Relaxed structures: ZnMoO4

In ZnMoO4, one Mo atom in 4 was replaced by Mn or Sn. All runs used one cell of 24 atoms, in which the atoms and the lattice relaxed.

Mn substituting for Mo in ZnMoO4 (P2/c), 1 in 4, spin-polarized, relaxed in HSE06:
24
Lattice="-4.6337 0 -4.8703 4.7007 0 -4.9159 4.6672 -5.7163 -0.0228" pbc="T T T"
Mo 2.282 -3.878 -8.586
Zn 0.059 -1.1 -8.563
O 3.522 -4.925 -7.876
O 3.378 -2.231 -7.606
O 1.343 -3.444 -7.052
O 1.163 -0.682 -6.852
Zn 4.685 -4.615 -6.221
Mo 2.376 -1.737 -6.128
O -1.138 -0.794 -5.402
O 3.588 -0.682 -5.404
O -1.313 -3.429 -5.204
O 3.408 -3.444 -5.203
O 6.048 -2.25 -4.59
O 1.373 -2.231 -4.65
O 5.802 -5.012 -4.45
O 1.229 -4.925 -4.38
Mo 2.469 -3.878 -3.669
Zn 0.025 -1.141 -3.67
O 3.583 -5.012 -2.935
O 3.337 -2.25 -2.795
O 1.364 -3.429 -2.136
O 1.188 -0.794 -1.938
Zn 4.7 -4.615 -1.164
Mn 2.342 -2.095 -1.235

Mn substituting for Mo in ZnMoO4 (P2/c), 1 in 4, spin-polarized, relaxed in PBEsol:
24
Lattice="-4.6066 0 -4.8025 4.6655 0 -4.8401 4.636 -5.66 -0.0188" pbc="T T T"
Mo 2.338 -3.873 -8.493
Zn 0.052 -1.07 -8.437
O 3.549 -4.931 -7.72
O 3.382 -2.231 -7.537
O 1.328 -3.398 -6.96
O 1.155 -0.666 -6.785
Zn 4.656 -4.594 -6.069
Mo 2.355 -1.754 -6.036
O -1.158 -0.791 -5.356
O 3.554 -0.666 -5.287
O -1.309 -3.399 -5.15
O 3.381 -3.398 -5.112
O 6.005 -2.221 -4.571
O 1.327 -2.231 -4.535
O 5.747 -5.01 -4.387
O 1.161 -4.931 -4.352
Mo 2.372 -3.873 -3.58
Zn 0.022 -1.055 -3.616
O 3.569 -5.01 -2.883
O 3.312 -2.221 -2.698
O 1.353 -3.399 -2.082
O 1.202 -0.791 -1.876
Zn 4.66 -4.594 -1.201
Mn 2.325 -1.814 -1.215

Mn substituting for Mo in ZnMoO4 (P2/c), 1 in 4, spin-polarized, relaxed in r2SCAN:
24
Lattice="-4.6249 0 -4.8085 4.6766 0 -4.839 4.6507 -5.6829 -0.0153" pbc="T T T"
Mo 2.343 -3.902 -8.497
Zn 0.045 -1.084 -8.442
O 3.548 -4.953 -7.72
O 3.389 -2.238 -7.526
O 1.329 -3.415 -6.976
O 1.157 -0.674 -6.795
Zn 4.661 -4.602 -6.066
Mo 2.358 -1.748 -6.037
O -1.175 -0.779 -5.358
O 3.558 -0.674 -5.28
O -1.307 -3.413 -5.141
O 3.386 -3.415 -5.099
O 6.017 -2.234 -4.584
O 1.327 -2.238 -4.548
O 1.167 -4.953 -4.355
O 5.772 -5.029 -4.392
Mo 2.373 -3.902 -3.578
Zn 0.019 -1.071 -3.618
O 3.568 -5.029 -2.875
O 3.324 -2.234 -2.682
O 1.346 -3.413 -2.095
O 1.214 -0.779 -1.878
Zn 4.68 -4.602 -1.2
Mn 2.332 -1.81 -1.214

Mn substituting for Mo in ZnMoO4 (P2/c), 1 in 4, spin-polarized, relaxed in r2SCAN+rVV10:
24
Lattice="-4.6121 0 -4.8035 4.6553 0 -4.8261 4.6337 -5.6495 -0.0113" pbc="T T T"
Mo 2.328 -3.881 -8.481
Zn 0.038 -1.071 -8.426
O 3.531 -4.936 -7.706
O 3.375 -2.23 -7.512
O 1.314 -3.394 -6.96
O 1.146 -0.661 -6.78
Zn 4.636 -4.584 -6.052
Mo 2.344 -1.738 -6.024
O -1.174 -0.762 -5.349
O 3.541 -0.661 -5.268
O -1.303 -3.389 -5.138
O 3.374 -3.394 -5.088
O 5.986 -2.22 -4.569
O 1.312 -2.23 -4.537
O 5.746 -5.008 -4.379
O 1.157 -4.936 -4.342
Mo 2.36 -3.881 -3.567
Zn 0.016 -1.059 -3.611
O 3.554 -5.008 -2.866
O 3.313 -2.22 -2.676
O 1.335 -3.389 -2.084
O 1.206 -0.762 -1.874
Zn 4.664 -4.584 -1.193
Mn 2.322 -1.794 -1.209

Sn substituting for Mo in ZnMoO4 (P2/c), 1 in 4, spin-polarized, relaxed in HSE06:
24
Lattice="-4.7383 0 -5.0318 4.679 0 -4.9597 4.7087 -5.7888 0.036" pbc="T T T"
Mo 2.229 -3.96 -8.664
Zn -0.052 -1.096 -8.743
O 3.439 -5.05 -7.962
O 3.307 -2.272 -7.723
O 1.282 -3.5 -7.146
O 1.095 -0.723 -6.933
Zn 4.665 -4.688 -6.286
Mo 2.317 -1.776 -6.227
O 3.539 -0.723 -5.52
O -1.039 -0.638 -5.47
O 3.353 -3.5 -5.307
O -1.331 -3.53 -5.238
O 1.328 -2.272 -4.731
O 1.196 -5.05 -4.492
O 6.031 -2.271 -4.5
O 5.857 -5.034 -4.422
Mo 2.405 -3.96 -3.79
Zn -0.022 -1.183 -3.747
O 3.516 -5.034 -2.999
O 3.342 -2.271 -2.922
O 1.286 -3.53 -2.256
O 0.995 -0.638 -2.024
Sn 2.347 -2.077 -1.231
Zn 4.708 -4.688 -1.135

Sn substituting for Mo in ZnMoO4 (P2/c), 1 in 4, spin-polarized, relaxed in PBEsol:
24
Lattice="-4.6492 0 -4.974 4.6327 0 -4.9415 4.6409 -5.7322 0.0163" pbc="T T T"
Zn -0.014 -1.037 -8.676
Mo 2.284 -3.933 -8.637
O 3.499 -5.04 -7.904
O 3.323 -2.263 -7.712
O 1.302 -3.474 -7.099
O 1.117 -0.715 -6.941
Zn 4.612 -4.755 -6.197
Mo 2.31 -1.801 -6.189
O 3.504 -0.715 -5.437
O 3.319 -3.474 -5.279
O -1.013 -0.59 -5.338
O -1.281 -3.5 -5.231
O 1.297 -2.263 -4.666
O 1.121 -5.04 -4.474
O 5.779 -4.991 -4.481
O 5.951 -2.257 -4.463
Mo 2.336 -3.933 -3.741
Zn -0.006 -1.038 -3.718
O 3.49 -4.991 -2.923
O 3.319 -2.257 -2.941
O 1.268 -3.5 -2.205
O 1 -0.59 -2.099
Zn 4.657 -4.755 -1.207
Sn 2.318 -1.878 -1.231

Sn substituting for Mo in ZnMoO4 (P2/c), 1 in 4, spin-polarized, relaxed in r2SCAN:
24
Lattice="-4.706 0 -5.0478 4.6143 0 -4.9447 4.6602 -5.7641 0.0516" pbc="T T T"
Mo 2.186 -3.95 -8.668
Zn -0.08 -1.035 -8.743
O 3.403 -5.053 -7.948
O 3.261 -2.26 -7.731
O 1.231 -3.484 -7.132
O 1.026 -0.711 -6.929
Zn 4.596 -4.717 -6.251
Mo 2.273 -1.782 -6.22
O 3.519 -0.711 -5.51
O -1.059 -0.62 -5.452
O -1.325 -3.524 -5.265
O 3.315 -3.484 -5.307
O 1.284 -2.26 -4.708
O 1.143 -5.053 -4.491
O 5.942 -2.256 -4.463
O 5.766 -5.037 -4.423
Mo 2.36 -3.95 -3.771
Zn -0.034 -1.1 -3.747
O 3.485 -5.037 -2.969
O 3.31 -2.256 -2.928
O 1.257 -3.524 -2.229
O 0.99 -0.62 -2.042
Sn 2.319 -2.024 -1.223
Zn 4.655 -4.717 -1.14

Sn substituting for Mo in ZnMoO4 (P2/c), 1 in 4, spin-polarized, relaxed in r2SCAN+rVV10:
24
Lattice="-4.6817 0 -5.0329 4.5912 0 -4.9308 4.6365 -5.7401 0.0511" pbc="T T T"
Zn -0.079 -1.02 -8.718
Mo 2.173 -3.935 -8.645
O 3.387 -5.042 -7.922
O 3.251 -2.256 -7.711
O 1.219 -3.466 -7.11
O 1.016 -0.703 -6.912
Zn 4.574 -4.703 -6.231
Mo 2.262 -1.776 -6.202
O 3.507 -0.703 -5.492
O -1.063 -0.607 -5.429
O 3.304 -3.466 -5.294
O -1.313 -3.507 -5.249
O 1.273 -2.256 -4.692
O 1.136 -5.042 -4.481
O 5.734 -5.026 -4.419
O 5.906 -2.252 -4.448
Mo 2.35 -3.935 -3.758
Zn -0.034 -1.089 -3.736
O 3.471 -5.026 -2.951
O 3.299 -2.252 -2.922
O 1.245 -3.507 -2.224
O 0.996 -0.607 -2.044
Sn 2.307 -2.006 -1.22
Zn 4.631 -4.703 -1.14
